Tetragonal CaCdSn4Cu2O8 from first principles

CaCdSn4Cu2O8 was built from MgSn2ZnO4 (P4mm; itself made from SnO by substitution) by replacing Zn by Cu, then replacing Mg by Ca, then replacing 50% of the Ca by Cd in an ordered pattern.

Our DFT code relaxed the cell in r2SCAN+D3(BJ), with our DFT code's soft PAW datasets, plane waves to 500 eV, Gaussian smearing of 0.1 eV. A copy was also relaxed with PBE+D3(BJ) (our DFT code).

Computing times, on virtual CPUs of a shared Intel Xeon (Granite Rapids) server
Method | k-points | One run
r2SCAN+D3(BJ) (our DFT code) | 6×6×6 | 1.8 min on 1 CPU
r2SCAN+D3(BJ) (GPAW) | 6×6×6 | not given
PBE+D3(BJ) (our DFT code) | 6×6×6 | 46 s on 1 CPU
r2SCAN+D3(BJ) (our DFT code, second run) | 6×6×6 | 93 s on 1 CPU
One run is the wall time to compute the 16-atom cell from scratch, at fixed geometry with those k-points, plus any analysis of its bands, orbitals and charges, which differs between methods.

A machine-learned potential finds that this structure, once disturbed, distorts and gains at least 18 meV per atom. The density of states is a broadened average over interpolated bands, and can be 20% or more from the value at the Fermi level itself. The orbitals' densities at the program's own Fermi level add up to more than the r2SCAN+D3(BJ) density of states. Two such values in three are over 10% too low, and some by half.

Property | Method and value
Formation energy (eV/atom) | r2SCAN+D3(BJ) gives −1.351, PBE+D3(BJ) gives −1.234
Volume per atom (Å³) | r2SCAN+D3(BJ) gives 14.51, PBE+D3(BJ) gives 14.82
Density of states within 0.4 eV of E_F (states/eV per atom) | r2SCAN+D3(BJ) gives 0.22, PBE+D3(BJ) gives 0.24

It has no band gap in r2SCAN+D3(BJ), and the states at the Fermi level are mainly Cu d and O p.

At 0 K, PBE+D3(BJ) finds it unstable, with imaginary vibration at the zone centre (down to 118i cm⁻¹).

data_CaCdSn4Cu2O8
_symmetry_space_group_name_H-M 'I4mm'
_symmetry_Int_Tables_number 107
_cell_length_a 5.448
_cell_length_b 5.448
_cell_length_c 15.641
_cell_angle_alpha 90
_cell_angle_beta 90
_cell_angle_gamma 90
loop_
_atom_site_label
_atom_site_fract_x
_atom_site_fract_y
_atom_site_fract_z
O1 0.2526 0.2526 0.4677
O2 0.2513 0.2513 0.2621
Cd1 0 0 0.3315
Ca1 0 0 0.8393
Cu1 0 0.5 0.4542
Sn1 0 0 0.0513
Sn2 0 0 0.5471
Sn3 0 0.5 0.2015